Relaxed structures: In2Al5

Films of In2Al5 with (11-20) faces were cut to different thicknesses. Each has the bulk's composition, and bare surfaces. Indices refer to the conventional cell of the ordered crystal (R-3m). On the cubic axes of the simpler crystal in which Al and In aren't told apart, (11-20) is of the type {110}. The in-plane lattice was held at the bulk's, and all atoms relaxed.

The (11-20) surface of In2Al5 (R-3m), 4.6 Å film, relaxed in PBE (VASP):
21
Lattice="16.9954 -0.0069 0 -0.5556 5.3037 0 0 0 16.0752" pbc="T T F"
In 12.222 0.318 6.206
In 4.217 4.979 6.206
Al 2.062 1.19 6.622
Al 9.372 1.903 6.639
Al -0.278 2.652 6.627
Al 7.068 3.394 6.639
Al 14.378 4.107 6.622
Al 0 0 8.038
Al 7.166 0.684 8.038
Al 14.589 1.409 8.038
In 4.506 2.338 8.038
In 11.934 2.959 8.038
Al 1.851 3.888 8.038
Al 9.274 4.613 8.038
Al 9.372 1.903 9.437
Al -0.278 2.652 9.449
Al 7.068 3.394 9.437
Al 2.062 1.19 9.454
Al 14.378 4.107 9.454
In 12.222 0.318 9.869
In 4.217 4.979 9.869

The (11-20) surface of In2Al5 (R-3m), 6.2 Å film, relaxed in PBE (VASP):
28
Lattice="16.9954 -0.0069 0 -0.5556 5.3037 0 0 0 17.6129" pbc="T T F"
In 12.148 0.374 6.155
In 4.292 4.923 6.155
Al 2.069 1.264 6.815
Al -0.278 2.652 6.77
Al 14.37 4.033 6.815
Al 9.392 1.978 6.855
Al 7.048 3.319 6.855
In 4.574 2.275 7.948
In 11.866 3.022 7.948
Al 7.268 0.655 7.965
Al 14.589 1.386 7.964
Al 1.85 3.911 7.964
Al 9.172 4.642 7.965
Al 0 0 8.056
Al 2.128 1.259 9.649
Al 9.449 1.99 9.647
Al -0.278 2.652 9.557
Al 6.991 3.306 9.647
Al 14.312 4.038 9.649
In 12.144 0.37 9.665
In 4.296 4.927 9.665
Al 0 0 10.842
Al 7.326 0.667 10.758
Al 14.648 1.381 10.798
Al 1.792 3.916 10.798
Al 9.114 4.629 10.758
In 4.57 2.271 11.458
In 11.87 3.026 11.458

The (11-20) surface of In2Al5 (R-3m), 7.7 Å film, relaxed in PBE (VASP):
35
Lattice="16.9954 -0.0069 0 -0.5556 5.3037 0 0 0 19.1505" pbc="T T F"
In 12.157 0.367 6.13
In 4.283 4.93 6.13
Al 2.095 1.17 6.832
Al 14.345 4.126 6.832
Al 9.36 1.854 6.851
Al -0.278 2.652 6.886
Al 7.08 3.443 6.851
In 4.594 2.277 7.849
In 11.846 3.02 7.849
Al 7.244 0.689 8.145
Al 14.55 1.433 8.131
Al 1.89 3.863 8.131
Al 9.196 4.607 8.145
Al 0 0 8.189
In 12.141 0.366 9.575
Al 2.16 1.237 9.575
Al 9.394 1.885 9.575
Al -0.278 2.652 9.575
Al 7.046 3.411 9.575
Al 14.28 4.059 9.575
In 4.299 4.931 9.575
Al 0 0 10.961
Al 7.244 0.689 11.005
Al 14.55 1.433 11.019
Al 1.89 3.863 11.019
Al 9.196 4.607 11.005
In 4.594 2.277 11.302
In 11.846 3.02 11.302
Al 2.095 1.17 12.318
Al 9.36 1.854 12.3
Al -0.278 2.652 12.264
Al 7.08 3.443 12.3
Al 14.345 4.126 12.318
In 12.157 0.367 13.02
In 4.283 4.93 13.02
